Relaxed structures: SnSiO4

A uniaxial stress strained SnSiO4 along [001]. Positive strain is tensile. The atoms and the rest of the lattice relaxed, so that the only stress is the imposed one.

SnSiO4 (I41md), -0.5% uniaxial strain along [001], relaxed in PBE (VASP):
{"group": "I4_1md", "cell": {"a": 6.478, "c": 5.915}, "sites": [["O", "8b", 0, 0.3097, 0.2792], ["O", "8b", 0, 0.3141, 0.7192], ["Si", "4a", 0, 0, 0.2535], ["Sn", "4a", 0, 0, 0.7497]]}

SnSiO4 (I41md), +0.5% uniaxial strain along [001], relaxed in PBE (VASP):
{"group": "I4_1md", "cell": {"a": 6.453, "c": 5.974}, "sites": [["O", "8b", 0, 0.3093, 0.279], ["O", "8b", 0, 0.3142, 0.7193], ["Si", "4a", 0, 0, 0.2538], ["Sn", "4a", 0, 0, 0.7498]]}

SnSiO4 (I41md), +1% uniaxial strain along [001], relaxed in PBE (VASP):
{"group": "I4_1md", "cell": {"a": 6.44, "c": 6.004}, "sites": [["O", "8b", 0, 0.309, 0.2789], ["O", "8b", 0, 0.3142, 0.7193], ["Si", "4a", 0, 0, 0.2539], ["Sn", "4a", 0, 0, 0.7498]]}

SnSiO4 (I41md), +1% uniaxial strain along [001], other dimensions held, relaxed in PBE (VASP):
{"group": "I4_1md", "cell": {"a": 6.465, "c": 6.004}, "sites": [["O", "8b", 0, 0.3096, 0.279], ["O", "8b", 0, 0.3144, 0.7192], ["Si", "4a", 0, 0, 0.2539], ["Sn", "4a", 0, 0, 0.7497]]}
